Relaxed structures from a DFT study of La on In's site in In2O3 (Ia-3)

They can include metastable forms and reference structures, such as a clean host or a free molecule. Learned potentials proposed many of the starting structures, and made any amorphous part.

A periodic cell (In31LaO48), relaxed in HSE06:
80
Lattice="0 0 -10.1568 0 10.1568 0 10.1568 0 0" pbc="T T T"
In 7.613 2.186 -10.153
O 3.756 1.401 -9.277
O 6.515 3.733 -9.192
O 1.423 6.384 -9.197
O 8.668 8.802 -9.189
O 4.152 8.601 -8.911
O 9.184 1.412 -8.816
O 0.977 3.635 -8.812
O 6.074 6.47 -8.814
O 1.226 9.092 -8.832
O 6.412 0.96 -8.732
O 3.738 4.117 -8.738
O 8.818 6.026 -8.749
In 5.105 2.568 -7.963
In 10.109 7.585 -7.974
La 2.835 0.001 -7.62
In 7.951 0 -7.62
In 2.2 5.078 -7.62
In 7.281 5.079 -7.62
In 10.11 2.573 -7.267
In 5.107 7.588 -7.277
O 8.819 4.13 -6.491
O 3.739 6.04 -6.503
O 6.412 9.197 -6.507
O 1.226 1.067 -6.407
O 6.073 3.686 -6.426
O 0.977 6.523 -6.429
O 9.184 8.745 -6.424
O 4.152 1.555 -6.328
O 8.668 1.356 -6.051
O 1.423 3.774 -6.042
O 6.515 6.424 -6.047
O 3.757 8.755 -5.962
In 5.102 0.027 -5.052
In 7.609 2.901 -5.068
In 0.006 5.095 -5.077
In 5.082 5.081 -5.082
In 2.553 7.263 -5.061
In 7.614 7.97 -5.087
In 10.1 0.038 -5.044
In 2.516 2.251 -5.028
O 6.507 1.355 -4.086
O 3.661 3.757 -4.088
O 8.735 6.428 -4.115
O 1.414 8.831 -4.144
O 0.963 1.431 -3.696
O 9.192 3.664 -3.733
O 6.421 4.114 -3.654
O 1.349 6.056 -3.654
O 4.118 6.492 -3.737
O 6.063 8.74 -3.736
O 8.807 9.189 -3.652
O 3.727 0.986 -3.642
In 5.081 2.544 -2.872
In 10.155 7.616 -2.907
In 2.191 0 -2.541
In 7.269 0 -2.541
In 2.891 5.078 -2.542
In 7.968 5.078 -2.542
In 10.155 2.541 -2.176
In 5.081 7.613 -2.211
O 8.807 0.969 -1.431
O 1.349 4.102 -1.429
O 6.421 6.043 -1.429
O 9.192 6.493 -1.351
O 0.963 8.726 -1.387
O 3.728 9.171 -1.442
O 6.063 1.417 -1.347
O 4.118 3.665 -1.346
O 8.734 3.729 -0.969
O 3.662 6.401 -0.995
O 6.506 8.801 -0.996
O 1.415 1.326 -0.94
In 2.515 7.907 -0.056
In 2.552 2.893 -0.021
In 0.006 5.062 -0.006
In 5.082 5.076 -0.001
In 7.609 7.256 -0.015
In 5.101 10.13 -0.031
In 10.101 10.12 -0.039

A periodic cell (In31LaO48, charge +1, net moment 1 μB), relaxed in HSE06:
80
Lattice="0 0 -10.1568 0 10.1568 0 10.1568 0 0" pbc="T T T"
O 3.763 1.411 -9.3
O 6.543 3.754 -9.197
O 1.423 6.398 -9.198
O 8.691 8.803 -9.189
O 4.148 8.611 -8.91
O 6.424 0.954 -8.753
O 9.191 1.408 -8.805
O 0.976 3.644 -8.802
O 3.74 4.138 -8.764
O 6.075 6.475 -8.821
O 1.25 9.114 -8.803
O 8.822 6.031 -8.747
In 5.125 2.586 -8.118
In 10.115 7.587 -7.972
La 2.85 0.026 -7.633
In 2.194 5.087 -7.622
In 7.288 5.09 -7.643
In 7.954 10.15 -7.618
In 10.102 2.577 -7.265
In 5.101 7.584 -7.285
O 8.748 4.108 -6.482
O 3.735 6.052 -6.5
O 6.414 9.172 -6.499
O 1.271 1.095 -6.371
O 5.962 3.555 -6.396
O 0.97 6.522 -6.428
O 9.185 8.744 -6.425
O 4.257 1.689 -6.325
O 6.507 6.365 -6.061
O 8.689 1.345 -6.045
O 1.388 3.788 -6.036
O 3.758 8.792 -5.961
In 5.056 5.085 -5.061
In 10.139 5.107 -5.078
In 2.54 7.271 -5.062
In 7.628 7.945 -5.095
In 10.107 0.023 -5.039
In 2.442 2.292 -4.958
In 7.619 2.862 -5.036
In 5.128 10.121 -4.997
O 6.501 1.325 -4.077
O 3.643 3.761 -4.077
O 8.728 6.422 -4.113
O 1.417 8.832 -4.135
O 3.714 0.987 -3.69
O 0.941 1.424 -3.671
O 9.189 3.661 -3.731
O 6.417 4.1 -3.674
O 1.34 6.059 -3.658
O 4.107 6.502 -3.739
O 6.09 8.7 -3.727
O 8.813 9.177 -3.654
In 5.079 2.538 -2.874
In 0 7.614 -2.897
In 2.876 5.094 -2.536
In 7.965 5.073 -2.544
In 7.291 10.14 -2.529
In 2.189 10.153 -2.537
In 10.148 2.546 -2.162
In 5.085 7.605 -2.206
O 3.739 9.177 -1.455
O 8.816 0.964 -1.424
O 6.07 1.418 -1.351
O 4.12 3.669 -1.353
O 1.343 4.109 -1.428
O 6.426 6.041 -1.435
O 9.19 6.489 -1.352
O 0.97 8.725 -1.371
O 8.736 3.73 -0.966
O 3.661 6.409 -1.001
O 6.513 8.795 -0.996
O 1.422 1.329 -0.936
In 2.523 7.911 -0.058
In 7.639 2.177 -0.007
In 2.539 2.912 -0.035
In 0.006 5.071 -0.005
In 5.081 5.099 -0.024
In 7.623 7.26 -0.021
In 5.112 10.119 -0.049
In 10.112 10.124 -0.035

A periodic cell (In31LaO48, charge +2), relaxed in DD-RSH-CAM:
80
Lattice="0 0 -10.1568 0 10.1568 0 10.1568 0 0" pbc="T T T"
O 3.786 1.433 -9.328
O 6.51 3.745 -9.193
O 8.747 8.804 -9.18
O 1.39 6.616 -9.132
O 9.08 1.477 -8.867
O 4.092 8.57 -8.942
O 0.971 3.734 -8.828
O 3.726 4.139 -8.758
O 6.079 6.481 -8.804
O 6.375 0.956 -8.727
O 8.809 6.027 -8.745
O 0.861 9.672 -8.157
In 5.111 2.61 -7.983
In 10.026 7.541 -7.869
La 3.074 0.001 -7.618
In 7.92 0 -7.618
In 2.202 5.078 -7.618
In 7.274 5.079 -7.618
In 10.026 2.616 -7.368
In 5.111 7.548 -7.254
O 0.859 0.478 -7.086
O 8.809 4.129 -6.491
O 3.726 6.018 -6.478
O 6.375 9.2 -6.509
O 6.08 3.675 -6.432
O 0.971 6.422 -6.408
O 9.08 8.679 -6.37
O 4.093 1.587 -6.294
O 8.75 1.352 -6.056
O 1.391 3.539 -6.105
O 6.509 6.412 -6.043
O 3.785 8.724 -5.909
In 7.629 2.885 -5.074
In 0.011 5.048 -5.061
In 5.12 5.083 -5.069
In 5.129 0.003 -4.995
In 2.57 7.231 -5.028
In 7.595 7.918 -5.043
In 10.048 10.1 -5.035
In 2.619 2.311 -4.932
O 6.528 1.346 -4.093
O 3.716 3.793 -4.059
O 8.764 6.405 -4.086
O 1.403 8.799 -4.077
O 1.006 1.383 -3.863
O 9.222 3.643 -3.743
O 6.466 4.101 -3.665
O 1.373 6.033 -3.658
O 4.151 6.489 -3.729
O 6.104 8.736 -3.719
O 3.764 1.008 -3.601
O 8.826 9.149 -3.607
In 5.145 2.564 -2.856
In 0.02 7.599 -2.864
In 2.21 0 -2.539
In 7.299 0 -2.54
In 2.924 5.078 -2.54
In 7.992 5.078 -2.54
In 0.02 2.557 -2.216
In 5.144 7.593 -2.223
O 8.826 1.006 -1.473
O 3.764 9.149 -1.478
O 6.104 1.42 -1.36
O 4.151 3.668 -1.35
O 1.373 4.123 -1.422
O 6.466 6.055 -1.414
O 9.222 6.513 -1.336
O 1.005 8.773 -1.216
O 1.403 1.358 -1.002
O 8.764 3.751 -0.993
O 3.716 6.364 -1.021
O 6.527 8.81 -0.987
In 2.57 2.926 -0.052
In 2.619 7.845 -0.147
In 5.129 10.154 -0.084
In 10.047 0.055 -0.045
In 7.594 2.238 -0.036
In 0.01 5.109 -0.019
In 5.12 5.073 -0.01
In 7.628 7.271 -0.006

A periodic cell (In31LaO48, charge +1, net moment 1 μB), relaxed in DD-RSH-CAM:
80
Lattice="0 0 -10.1568 0 10.1568 0 10.1568 0 0" pbc="T T T"
In 7.636 2.208 -10.146
In 5.077 5.079 -10.149
O 3.758 1.367 -9.272
O 6.509 3.749 -9.18
O 1.399 6.371 -9.206
O 8.698 8.803 -9.19
O 4.21 8.505 -8.913
O 1.272 9.057 -8.888
O 6.417 0.967 -8.756
O 9.185 1.407 -8.808
O 0.976 3.641 -8.804
O 8.785 6.038 -8.754
O 6.018 6.529 -8.789
O 3.734 4.097 -8.741
In 5.111 2.57 -7.956
In 10.108 7.575 -7.977
La 2.81 0 -7.592
In 7.956 0 -7.624
In 2.201 5.067 -7.617
In 7.285 5.071 -7.612
In 10.112 2.578 -7.264
In 5.161 7.529 -7.125
O 8.821 4.124 -6.487
O 3.747 6.014 -6.466
O 6.433 9.183 -6.483
O 1.248 1.056 -6.421
O 6.077 3.687 -6.422
O 0.99 6.509 -6.441
O 9.194 8.754 -6.436
O 4.15 1.539 -6.334
O 8.691 1.36 -6.053
O 1.42 3.76 -6.039
O 6.553 6.393 -6.002
O 3.779 8.733 -5.983
In 7.622 2.903 -5.064
In 0.011 5.09 -5.078
In 2.552 7.246 -5.051
In 7.646 7.976 -5.069
In 5.114 0.03 -5.04
In 10.11 0.039 -5.049
In 2.524 2.252 -5.022
In 5.09 5.055 -5.05
O 1.42 8.827 -4.153
O 6.507 1.362 -4.091
O 3.667 3.746 -4.074
O 8.754 6.433 -4.109
O 0.971 1.431 -3.705
O 9.191 3.679 -3.725
O 1.358 6.054 -3.657
O 4.124 6.487 -3.72
O 6.073 8.747 -3.723
O 8.813 9.196 -3.666
O 3.736 0.985 -3.639
O 6.435 4.111 -3.648
In 5.091 2.559 -2.88
In 10.148 7.609 -2.926
In 2.188 0.012 -2.553
In 7.288 0.013 -2.553
In 2.891 5.071 -2.537
In 7.97 5.088 -2.533
In 0.003 2.549 -2.183
In 5.084 7.62 -2.201
O 8.809 0.98 -1.425
O 6.099 1.457 -1.374
O 1.353 4.102 -1.418
O 6.424 6.06 -1.398
O 0.932 8.749 -1.43
O 3.704 9.173 -1.39
O 4.118 3.67 -1.341
O 9.188 6.497 -1.35
O 8.744 3.73 -0.972
O 3.66 6.414 -0.99
O 6.48 8.827 -0.985
O 1.413 1.333 -0.95
In 2.401 7.862 -0.162
In 5.119 0.075 -0.116
In 2.547 2.895 -0.021
In 10.145 5.053 -0.003
In 7.606 7.276 -0.011
In 10.101 10.136 -0.045

A periodic cell (In31LaO48), relaxed in DD-RSH-CAM:
80
Lattice="0 0 -10.1568 0 10.1568 0 10.1568 0 0" pbc="T T T"
In 7.613 2.186 -10.153
O 3.763 1.407 -9.275
O 6.509 3.73 -9.19
O 1.417 6.385 -9.197
O 8.674 8.798 -9.189
O 4.151 8.607 -8.908
O 9.18 1.407 -8.811
O 0.978 3.641 -8.807
O 8.814 6.03 -8.755
O 6.076 6.464 -8.81
O 1.225 9.084 -8.847
O 6.417 0.962 -8.739
O 3.735 4.117 -8.744
In 5.107 2.571 -7.965
In 10.11 7.584 -7.978
La 2.827 0.001 -7.62
In 7.952 0 -7.62
In 2.198 5.078 -7.62
In 7.28 5.079 -7.62
In 10.111 2.573 -7.263
In 5.108 7.585 -7.275
O 8.814 4.127 -6.486
O 3.736 6.04 -6.497
O 6.418 9.195 -6.5
O 1.226 1.074 -6.393
O 6.076 3.693 -6.43
O 0.978 6.516 -6.433
O 9.181 8.75 -6.429
O 4.151 1.549 -6.332
O 8.674 1.359 -6.052
O 1.417 3.773 -6.042
O 6.51 6.427 -6.049
O 3.764 8.749 -5.964
In 7.608 2.902 -5.068
In 0.005 5.095 -5.077
In 5.083 5.081 -5.081
In 2.554 7.26 -5.061
In 7.614 7.971 -5.086
In 5.102 0.024 -5.049
In 10.101 0.037 -5.044
In 2.516 2.253 -5.025
O 6.5 1.359 -4.084
O 3.668 3.753 -4.085
O 8.742 6.432 -4.112
O 1.409 8.825 -4.141
O 0.964 1.426 -3.69
O 9.188 3.671 -3.729
O 6.425 4.111 -3.66
O 1.353 6.058 -3.661
O 4.116 6.486 -3.733
O 6.066 8.745 -3.731
O 8.803 9.187 -3.659
O 3.723 0.989 -3.647
In 5.081 2.544 -2.873
In 10.154 7.616 -2.908
In 2.189 0 -2.541
In 7.268 0 -2.541
In 2.893 5.078 -2.542
In 7.968 5.078 -2.542
In 10.155 2.542 -2.175
In 5.082 7.613 -2.21
O 8.803 0.97 -1.424
O 6.066 1.411 -1.352
O 4.116 3.671 -1.35
O 1.353 4.1 -1.422
O 6.426 6.045 -1.423
O 9.189 6.487 -1.355
O 0.964 8.731 -1.393
O 3.724 9.168 -1.437
O 8.741 3.724 -0.971
O 3.668 6.404 -0.999
O 6.499 8.798 -0.998
O 1.409 1.332 -0.943
In 2.516 7.905 -0.058
In 2.554 2.896 -0.022
In 0.004 5.061 -0.006
In 5.083 5.076 -0.002
In 7.608 7.255 -0.015
In 5.102 10.133 -0.034
In 10.101 10.121 -0.039

A periodic cell (In31LaO48, charge +1, net moment 1 μB), relaxed in DD-RSH-CAM:
80
Lattice="0 0 -10.1568 0 10.1568 0 10.1568 0 0" pbc="T T T"
O 3.776 1.423 -9.258
O 6.554 3.766 -9.225
O 1.416 6.397 -9.197
O 8.691 8.799 -9.186
O 4.138 8.614 -8.909
O 6.431 0.97 -8.755
O 9.193 1.402 -8.802
O 0.984 3.65 -8.797
O 3.743 4.143 -8.774
O 8.815 6.029 -8.755
O 6.074 6.472 -8.818
O 1.239 9.094 -8.822
In 5.158 2.625 -8.115
In 10.101 7.573 -7.974
La 2.811 0.002 -7.646
In 7.953 -0.001 -7.615
In 2.198 5.088 -7.622
In 7.281 5.086 -7.627
In 10.105 2.583 -7.261
In 5.107 7.589 -7.284
O 8.773 4.115 -6.485
O 3.732 6.064 -6.5
O 6.415 9.184 -6.483
O 5.991 3.6 -6.43
O 0.975 6.519 -6.433
O 9.184 8.752 -6.431
O 1.276 1.103 -6.349
O 4.227 1.666 -6.323
O 6.504 6.397 -6.061
O 8.698 1.351 -6.046
O 1.39 3.789 -6.031
O 3.756 8.795 -5.966
In 7.6 2.879 -5.07
In 5.07 5.073 -5.089
In 10.139 5.107 -5.079
In 2.545 7.264 -5.059
In 7.635 7.946 -5.095
In 10.101 0.022 -5.034
In 5.124 10.081 -4.963
In 2.399 2.301 -4.917
O 6.484 1.324 -4.089
O 3.651 3.747 -4.085
O 8.738 6.426 -4.111
O 1.412 8.825 -4.132
O 3.705 0.989 -3.696
O 9.182 3.661 -3.735
O 6.42 4.097 -3.68
O 1.347 6.058 -3.662
O 4.116 6.486 -3.742
O 6.101 8.694 -3.709
O 8.809 9.175 -3.655
O 0.929 1.409 -3.649
In 5.085 2.541 -2.877
In -0.001 7.609 -2.897
In 2.883 5.088 -2.544
In 7.966 5.071 -2.548
In 2.185 10.146 -2.531
In 7.29 10.141 -2.526
In 10.143 2.55 -2.157
In 5.088 7.596 -2.203
O 8.81 0.966 -1.419
O 6.071 1.411 -1.356
O 4.12 3.67 -1.359
O 1.353 4.102 -1.422
O 6.433 6.044 -1.433
O 9.187 6.481 -1.355
O 0.969 8.726 -1.375
O 3.737 9.175 -1.446
O 8.746 3.727 -0.973
O 3.666 6.407 -1.011
O 6.504 8.795 -0.992
O 1.42 1.33 -0.931
In 2.521 7.897 -0.069
In 7.644 2.18 -0.011
In 2.546 2.912 -0.028
In 0.005 5.067 -0.005
In 5.087 5.104 -0.03
In 7.62 7.257 -0.018
In 5.113 10.126 -0.039
In 10.103 10.121 -0.041

A periodic cell (In31LaO48, charge +1, net moment 1 μB), relaxed in HSE06:
80
Lattice="0 0 -10.1568 0 10.1568 0 10.1568 0 0" pbc="T T T"
In 7.628 2.212 -10.14
O 3.758 1.365 -9.274
O 6.506 3.791 -9.174
O 1.387 6.369 -9.199
O 8.688 8.812 -9.191
O 4.257 8.468 -8.91
O 1.271 9.062 -8.864
O 9.185 1.413 -8.81
O 0.97 3.635 -8.807
O 8.748 6.049 -8.753
O 5.962 6.602 -8.839
O 6.414 0.984 -8.736
O 3.735 4.105 -8.735
In 5.101 2.573 -7.951
In 10.102 7.579 -7.97
In 7.954 0.007 -7.617
In 2.194 5.07 -7.613
In 7.288 5.067 -7.592
La 2.85 10.13 -7.602
In 10.115 2.57 -7.263
In 5.125 7.57 -7.118
O 8.822 4.126 -6.489
O 3.74 6.019 -6.471
O 6.424 9.202 -6.482
O 1.25 1.042 -6.432
O 6.074 3.681 -6.414
O 0.977 6.513 -6.433
O 9.191 8.749 -6.43
O 4.148 1.546 -6.325
O 8.691 1.354 -6.046
O 1.423 3.759 -6.037
O 6.544 6.402 -6.037
O 3.763 8.746 -5.935
In 7.623 2.897 -5.057
In 0.006 5.086 -5.073
In 5.081 5.058 -5.055
In 7.639 7.98 -5.072
In 5.112 0.038 -5.03
In 10.112 0.032 -5.044
In 2.522 2.246 -5.02
In 2.539 7.245 -5.043
O 6.513 1.361 -4.083
O 3.66 3.747 -4.078
O 8.735 6.427 -4.112
O 1.422 8.828 -4.142
O 0.97 1.432 -3.707
O 9.19 3.668 -3.726
O 1.343 6.048 -3.651
O 4.121 6.488 -3.725
O 6.07 8.739 -3.727
O 8.816 9.193 -3.654
O 3.739 0.98 -3.624
O 6.425 4.116 -3.643
In 5.086 2.552 -2.872
In 10.148 7.61 -2.917
In 2.189 0.004 -2.542
In 7.291 0.017 -2.55
In 2.876 5.063 -2.542
In 7.965 5.083 -2.535
In -0.001 2.543 -2.182
In 5.079 7.619 -2.204
O 8.813 0.98 -1.425
O 6.09 1.456 -1.352
O 1.34 4.097 -1.421
O 6.417 6.057 -1.404
O 0.941 8.732 -1.407
O 3.714 9.17 -1.389
O 4.107 3.655 -1.34
O 9.19 6.496 -1.347
O 8.728 3.735 -0.965
O 3.643 6.396 -1.002
O 6.501 8.831 -1.002
O 1.418 1.324 -0.943
In 5.128 0.036 -0.082
In 2.443 7.864 -0.12
In 2.54 2.886 -0.016
In 5.056 5.072 -0.018
In 10.139 5.05 -0.001
In 7.619 7.294 -0.043
In 10.107 10.134 -0.039
